Ti5AlPb2 (I4/mcm)

The starting structure is a calculated one from the Materials Cloud three-dimensional crystals database, as copied in the data set Massive Atomic Diversity.

Our DFT code relaxed the cell in r2SCAN, with our DFT code's soft PAW datasets, plane waves to 500 eV, Gaussian smearing of 0.1 eV. That geometry also served for the hybrid HSE06 (our DFT code). A copy was also relaxed with PBEsol (our DFT code).

Computing times, on virtual CPUs of a shared AMD EPYC server
Method | k-points | One run
r2SCAN (our DFT code) | 7×7×7 | 74 s on 2 CPUs
r2SCAN (VASP) | 7×7×7 | not given
PBEsol (our DFT code) | 7×7×7 | 87 s on 1 CPU
r2SCAN+SOC (our DFT code) | 7×7×7 | 1.9 min on 4 CPUs
HSE06 (our DFT code) | 7×7×7 | 75 s on 16 CPUs
HSE12s (our DFT code) | 7×7×7 | 79 s on 16 CPUs
One run is the wall time to compute the 16-atom cell from scratch, at fixed geometry with those k-points, plus any analysis of its bands, orbitals and charges, which differs between methods.

HSE06 tends to make a metal's bands too wide and its moments too large, so a GGA is often nearer to measurement. The density of states is a broadened average over interpolated bands, and can be 20% or more from the value at the Fermi level itself.

The crystal is tetragonal (I4/mcm). Its primitive cell in POSCAR format:
Ti5AlPb2
1.0
-5.3323 5.3323 2.6068
5.3323 -5.3323 2.6068
5.3323 5.3323 -2.6068
Al Ti Pb
2 10 4
Direct
0.75 0.75 0
0.25 0.25 0
0.25 0.75 0.5
0.75 0.25 0.5
0.7146 0.574 0.2886
0.2854 0.426 0.7114
0.574 0.2854 0.8595
0.426 0.7146 0.1405
0.7854 0.074 0.8595
0.2146 0.926 0.1405
0.926 0.7854 0.7114
0.074 0.2146 0.2886
0.1651 0.6651 0.8301
0.8349 0.3349 0.1699
0.6651 0.8349 0.5
0.3349 0.1651 0.5

At 0 K, PBEsol finds no imaginary vibration at the zone centre.

Property | Method and value
Formation energy (eV/atom) | r2SCAN gives −0.243, PBEsol gives −0.213
Volume per atom (Å³) | r2SCAN gives 18.53, PBEsol gives 18.09
Bulk modulus (GPa) | PBEsol gives 115
Density of states within 0.4 eV of E_F (states/eV per atom) | r2SCAN gives 1.04, HSE06 gives 0.72, PBEsol gives 1.14
Shear modulus (GPa) | PBEsol gives 61
Debye temperature from elasticity (K) | PBEsol gives 354

It has no band gap in r2SCAN, and the states at the Fermi level are mainly Ti d. It has none in HSE06 or HSE12s either. The force field EAM disagrees on the volume per atom, giving 22.26 Å³.